Sr2Ru4GaGeAs2 (Amm2)

Sr2Ru4GaGeAs2 was modelled from SrRu2GeAs (I4mm) by replacing 50% of the Ge by Ga in an ordered pattern.

r2SCAN: meta-GGA DFT (our DFT code), gave the structure
HSE06: hybrid DFT (our DFT code), relaxed for itself
PBEsol: plane-wave DFT (our DFT code), relaxed for itself
PET-OMat-S: machine-learned potential, relaxed for itself

Computing times, on virtual CPUs of a shared AMD EPYC server
Method | k-points | One run
r2SCAN (our DFT code) | 7×6×7 | 2.9 min on 1 CPU
PBEsol (our DFT code) | 7×6×7 | 95 s on 1 CPU
SCAN+rVV10 (VASP) | 7×6×7 | not given
r2SCAN+SOC (our DFT code) | 7×6×7 | 3.4 min on 2 CPUs
HSE06 (our DFT code) | 7×6×7 | 83 s on 12 CPUs
PET-OMat-S | n/a | under 1 s on 1 CPU
PBEsol+DMFT (w2dynamics) | 6×6×6 | not given
One run is the wall time to compute the 10-atom cell from scratch, at fixed geometry with those k-points, plus any analysis of its bands, orbitals and charges, which differs between methods. DMFT's k-points and times are for primitive cells, which can have fewer atoms, and one run covers its bands and all the iterations of its loop.

HSE06 tends to make a metal's bands too wide and its moments too large, so a GGA is often nearer to measurement. The density of states is a broadened average over interpolated bands, and can be 20% or more from the value at the Fermi level itself.

data_Sr2Ru4GaGeAs2
_symmetry_space_group_name_H-M 'Amm2'
_symmetry_Int_Tables_number 38
_cell_length_a 6.059
_cell_length_b 6.066
_cell_length_c 10.489
_cell_angle_alpha 90
_cell_angle_beta 90
_cell_angle_gamma 90
loop_
_atom_site_label
_atom_site_fract_x
_atom_site_fract_y
_atom_site_fract_z
Ga1 0.5 0 0.8572
Ge1 0 0 0.3612
As1 0 0 0.6444
As2 0.5 0 0.1388
Sr1 0 0 0.9976
Sr2 0.5 0 0.501
Ru1 0.2462 0.2446 0.2475

At 0 K, r2SCAN finds no imaginary vibration at the zone centre.

Formation energy (eV/atom): r2SCAN gives −0.632, HSE06 gives −0.677, PBEsol gives −0.546, PET-OMat-S gives −0.528
Volume per atom (Å³): r2SCAN gives 19.27, HSE06 gives 19.13, PBEsol gives 18.71, PET-OMat-S gives 19.79
Bulk modulus (GPa): PBEsol gives 93, PET-OMat-S gives 73
Density of states within 0.4 eV of E_F (states/eV per atom): r2SCAN gives 0.47, HSE06 gives 0.31, PBEsol gives 0.52
Shear modulus (GPa): PBEsol gives 57, PET-OMat-S gives 51
Debye temperature from elasticity (K): PBEsol gives 338, PET-OMat-S gives 322

It has no band gap in r2SCAN, and the states at the Fermi level are mainly Ru d. It has none in HSE06 either. Dynamical mean-field theory (PBEsol+DMFT in w2dynamics; U = 4.7 eV and J = 0.62 eV on Ru d; a static U of 2 eV on As p) describes the paramagnet at 600 K. Such results depend on U and J, and some true Mott insulators stay metals. The paramagnet is a Fermi liquid. It has a mass enhancement of 1.1 and no large unscreened d moment.